KAsS3 (Immm)

KAsS3 was modelled from CsPS3 (Immm) by replacing P by As, then replacing Cs by K.

We optimised the atoms and lattice with plane-wave HSE06 in VASP, keeping the symmetry. We then ran mBEEF (VASP) on the result. For comparison we relaxed it with r2SCAN (VASP) and the machine-learned potential PET-MAD-S 1.6.

Computing times, on virtual CPUs of a shared Intel Xeon server
Method | k-points | One run
HSE06 (VASP) | 2×2×2 | 5.2 min on 1 CPU
r2SCAN (VASP) | 5×5×5 | 5.9 min on 1 CPU
mBEEF (VASP) | 5×5×5 | 5.9 min on 1 CPU
mBJ (VASP) | 5×5×5 | 6.5 min on 1 CPU
M06-SX (VASP) | 2×2×2 | 4 min on 2 CPUs
PET-MAD-S 1.6 | n/a | under 1 s on 1 CPU
One run is the wall time to compute the 10-atom cell from scratch, at fixed geometry with those k-points, plus any analysis of its bands, orbitals and charges, which differs between methods. Semilocal runs correct the energies, forces and stresses of HSE06 (VASP) and M06-SX (VASP) for a coarse k-mesh, and a single run's time leaves them out.

A machine-learned potential finds that this structure, once disturbed, distorts and gains at least 15 meV per atom. The formation energy's elemental references include the S8 molecule. mBEEF is a meta-GGA that was fitted to molecules, solids and adsorption together. mBEEF typically makes a semiconductor's gap 0.5 eV too narrow. The HSE06 k-mesh is coarse, which can put its gap about 0.05 eV off.

data_KAsS3
_symmetry_space_group_name_H-M 'Immm'
_symmetry_Int_Tables_number 71
_cell_length_a 7.113
_cell_length_b 8.649
_cell_length_c 9.553
_cell_angle_alpha 90
_cell_angle_beta 90
_cell_angle_gamma 90
loop_
_atom_site_label
_atom_site_fract_x
_atom_site_fract_y
_atom_site_fract_z
As1 0 0 0.3372
S1 0 0.1894 0.5
S2 0.2513 0 0.2245
K1 0 0.2457 0

At 0 K, PET-MAD-S 1.6 finds it unstable, with imaginary vibration at the zone centre (down to 46i cm⁻¹).

Band gap (eV): HSE06 gives 2.44, r2SCAN gives 1.48, mBEEF gives 1.75
Formation energy (eV/atom): HSE06 gives −0.509, r2SCAN gives −0.577, PET-MAD-S 1.6 gives −0.598
Volume per atom (Å³): HSE06 gives 29.38, r2SCAN gives 27.99, PET-MAD-S 1.6 gives 27.74
Harmonic-mean electron mass (m_e): r2SCAN gives 0.846, mBEEF gives 1.194

In HSE06 the gap is nearly direct; the conduction edge is mainly S p and As s. PBEsol in the program GPAW disagrees on the band gap, giving 0.83 eV.